Relaxed structures: InGaNAs

One point defect at a time was put into InGaNAs: N vacancy; Ga-on-In antisite. The perfect cell has 28 atoms. Its lattice was held, and the atoms relaxed.

A neutral N vacancy in InGaNAs (R3m), 28-atom cell, relaxed in PBE (Quantum ESPRESSO):
{"group": "R3", "cell": {"a": 10.076, "c": 18.762}, "sites": [["As", "3a", 0, 0, 0.5546], ["As", "9b", 0.0471, 0.8087, 0.2214], ["As", "9b", 0.1538, 0.4424, 0.5617], ["Ga", "3a", 0, 0, 0.9731], ["Ga", "9b", 0.05, 0.8117, 0.6084], ["Ga", "9b", 0.1398, 0.4276, 0.9415], ["In", "3a", 0, 0, 0.4128], ["In", "9b", 0.0519, 0.7974, 0.0783], ["In", "9b", 0.1421, 0.4325, 0.4161], ["N", "9b", 0.0416, 0.8097, 0.7131], ["N", "9b", 0.1415, 0.4336, 0.0467]]}

A neutral Ga-on-In antisite in InGaNAs (R3m), 28-atom cell, relaxed in PBE (Quantum ESPRESSO):
{"group": "R3", "cell": {"a": 10.076, "c": 18.762}, "sites": [["As", "3a", 0, 0, 0.1215], ["As", "9b", 0.0476, 0.8074, 0.7947], ["As", "9b", 0.1392, 0.4284, 0.1306], ["Ga", "3a", 0, 0, 0.5157], ["Ga", "3a", 0, 0, 0.9844], ["Ga", "9b", 0.0486, 0.8139, 0.1807], ["Ga", "9b", 0.1476, 0.4352, 0.5164], ["In", "9b", 0.0486, 0.8064, 0.6525], ["In", "9b", 0.1432, 0.4244, 0.9875], ["N", "3a", 0, 0, 0.6203], ["N", "9b", 0.0495, 0.8129, 0.2857], ["N", "9b", 0.1571, 0.4466, 0.6214]]}
